Relaxed structures: Al2PSb

Hydrostatic pressure was applied to Al2PSb. The atoms and the lattice relaxed at each pressure.

Al2PSb (P-4m2), relaxed in PBEsol (VASP):
{"group": "P-4m2", "cell": {"a": 4.107, "c": 5.824}, "sites": [["Al", "2g", 0, 0.5, 0.2213], ["P", "1a", 0, 0, 0], ["Sb", "1c", 0.5, 0.5, 0.5]]}

Al2PSb (P-4m2), relaxed in SCAN (GPAW):
{"group": "P-4m2", "cell": {"a": 4.101, "c": 5.821}, "sites": [["Al", "2g", 0, 0.5, 0.2228], ["P", "1a", 0, 0, 0], ["Sb", "1c", 0.5, 0.5, 0.5]]}

Al2PSb (P-4m2), relaxed in PBE+D3 (CP2K):
{"group": "P-4m2", "cell": {"a": 4.122, "c": 5.838}, "sites": [["Al", "2g", 0, 0.5, 0.2219], ["P", "1a", 0, 0, 0], ["Sb", "1c", 0.5, 0.5, 0.5]]}

Al2PSb (P-4m2), at 1 GPa, relaxed in PBEsol (VASP):
{"group": "P-4m2", "cell": {"a": 4.087, "c": 5.795}, "sites": [["Al", "2g", 0, 0.5, 0.2211], ["P", "1a", 0, 0, 0], ["Sb", "1c", 0.5, 0.5, 0.5]]}

Al2PSb (P-4m2), at 1 GPa, relaxed in PBE (GPAW):
{"group": "P-4m2", "cell": {"a": 4.118, "c": 5.843}, "sites": [["Al", "2g", 0, 0.5, 0.222], ["P", "1a", 0, 0, 0], ["Sb", "1c", 0.5, 0.5, 0.5]]}

Al2PSb (P-4m2), at 1 GPa, relaxed in SCAN (GPAW):
{"group": "P-4m2", "cell": {"a": 4.083, "c": 5.795}, "sites": [["Al", "2g", 0, 0.5, 0.2226], ["P", "1a", 0, 0, 0], ["Sb", "1c", 0.5, 0.5, 0.5]]}

Al2PSb (P-4m2), at 1 GPa, relaxed in PBE+D3 (CP2K):
{"group": "P-4m2", "cell": {"a": 4.102, "c": 5.81}, "sites": [["Al", "2g", 0, 0.5, 0.2216], ["P", "1a", 0, 0, 0], ["Sb", "1c", 0.5, 0.5, 0.5]]}

Al2PSb (P-4m2), at 2 GPa, relaxed in PBEsol (VASP):
{"group": "P-4m2", "cell": {"a": 4.069, "c": 5.768}, "sites": [["Al", "2g", 0, 0.5, 0.2208], ["P", "1a", 0, 0, 0], ["Sb", "1c", 0.5, 0.5, 0.5]]}

Al2PSb (P-4m2), at 2 GPa, relaxed in PBE (GPAW):
{"group": "P-4m2", "cell": {"a": 4.099, "c": 5.814}, "sites": [["Al", "2g", 0, 0.5, 0.2217], ["P", "1a", 0, 0, 0], ["Sb", "1c", 0.5, 0.5, 0.5]]}

Al2PSb (P-4m2), at 2 GPa, relaxed in SCAN (GPAW):
{"group": "P-4m2", "cell": {"a": 4.065, "c": 5.769}, "sites": [["Al", "2g", 0, 0.5, 0.2224], ["P", "1a", 0, 0, 0], ["Sb", "1c", 0.5, 0.5, 0.5]]}

Al2PSb (P-4m2), at 2 GPa, relaxed in PBE+D3 (CP2K):
{"group": "P-4m2", "cell": {"a": 4.083, "c": 5.783}, "sites": [["Al", "2g", 0, 0.5, 0.2214], ["P", "1a", 0, 0, 0], ["Sb", "1c", 0.5, 0.5, 0.5]]}

Al2PSb (P-4m2), at 4 GPa, relaxed in PBEsol (VASP):
{"group": "P-4m2", "cell": {"a": 4.036, "c": 5.718}, "sites": [["Al", "2g", 0, 0.5, 0.2203], ["P", "1a", 0, 0, 0], ["Sb", "1c", 0.5, 0.5, 0.5]]}

Al2PSb (P-4m2), at 4 GPa, relaxed in PBE (GPAW):
{"group": "P-4m2", "cell": {"a": 4.063, "c": 5.762}, "sites": [["Al", "2g", 0, 0.5, 0.2212], ["P", "1a", 0, 0, 0], ["Sb", "1c", 0.5, 0.5, 0.5]]}

Al2PSb (P-4m2), at 4 GPa, relaxed in SCAN (GPAW):
{"group": "P-4m2", "cell": {"a": 4.033, "c": 5.723}, "sites": [["Al", "2g", 0, 0.5, 0.2219], ["P", "1a", 0, 0, 0], ["Sb", "1c", 0.5, 0.5, 0.5]]}

Al2PSb (P-4m2), at 4 GPa, relaxed in PBE+D3 (CP2K):
{"group": "P-4m2", "cell": {"a": 4.048, "c": 5.734}, "sites": [["Al", "2g", 0, 0.5, 0.2208], ["P", "1a", 0, 0, 0], ["Sb", "1c", 0.5, 0.5, 0.5]]}
